Tetragonal La2Rh4FeAs3 from first principles

La2Rh4FeAs3 was modelled from La2Rh4NiAs3 (P-4m2) by replacing Ni by Fe.

How was it computed?
Structure relaxed by PBEsol in our DFT code. Also run on that structure: the hybrid HSE06 (our DFT code). Relaxed separately: the machine-learned potential MACE-MPA-0 and r2SCAN (our DFT code).

Computing times, on virtual CPUs of a shared AMD EPYC server
Method | k-points | One run
PBEsol (our DFT code) | 7×7×3 | 71 s on 1 CPU
r2SCAN (our DFT code) | 7×7×3 | 87 s on 1 CPU
HSE06 (our DFT code) | 7×7×3 | 2.1 min on 8 CPUs
MACE-MPA-0 | n/a | under 1 s on 1 CPU
PBEsol+DMFT (w2dynamics) | 8×8×4 | not given
One run is the wall time to compute the 10-atom cell from scratch, at fixed geometry with those k-points, plus any analysis of its bands, orbitals and charges, which differs between methods. DMFT's k-points and times are for primitive cells, which can have fewer atoms, and one run covers its bands and all the iterations of its loop.

HSE06 tends to make a metal's bands too wide and its moments too large, so a GGA is often nearer to measurement. The density of states is a broadened average over interpolated bands, and can be 20% or more from the value at the Fermi level itself. Bulk La2Rh4FeAs3 was computed with parallel spins. At its relaxed geometry under PBEsol, the lower of two antiparallel starts ends within 15 meV per magnetic atom, so the true order is left open.

Where are the atoms?
The crystal is tetragonal (P-4m2). Its primitive cell in extended XYZ format, in Å:
10
Lattice="4.1792 0 0 0 4.1792 0 0 0 10.1488" pbc="T T T"
Fe 0 0 0
As 2.09 2.09 0
As 0 2.09 6.459
As 2.09 0 3.69
Rh 2.09 2.09 5.074
Rh 0 0 5.074
Rh 0 2.09 8.88
Rh 2.09 0 1.269
La 0 2.09 2.46
La 2.09 0 7.689

What does the calculation predict?
Property | PBEsol | HSE06 | MACE-MPA-0 | r2SCAN
Formation energy (eV/atom) | −0.851 | n/a | −0.861 | −0.949
Spin moment per atom (μB) | 0.30 | 0.33 | n/a | 0.29
Volume per atom (Å³) | 17.73 | n/a | 18.45 | 18.25
Bulk modulus (GPa) | n/a | n/a | 130 | n/a
Density of states at E_F (states/eV per atom) | 0.58 | 0.33 | n/a | 0.55
Highest phonon at Γ (cm⁻¹) | n/a | n/a | 221 | 253

It has no band gap in PBEsol. It has none in HSE06 either. r2SCAN-L in the program VASP has no result, as it failed a test of convergence. Dynamical mean-field theory (PBEsol+DMFT in w2dynamics; U = 6.6 eV and J = 0.82 eV on Fe d; U = 4.5 eV and J = 0.67 eV on Rh d; a static U of 2 eV on As p; no 4f states) describes the paramagnet at 600 K. Such results depend on U and J, and some true Mott insulators stay metals. The paramagnet is a bad metal, in which d electrons of Fe scatter too strongly to form quasiparticles, so it has no mass enhancement. It has unscreened d moments of up to 2.5 μB.

What is known of its stability?
At 0 K, r2SCAN finds no imaginary vibration at the zone centre.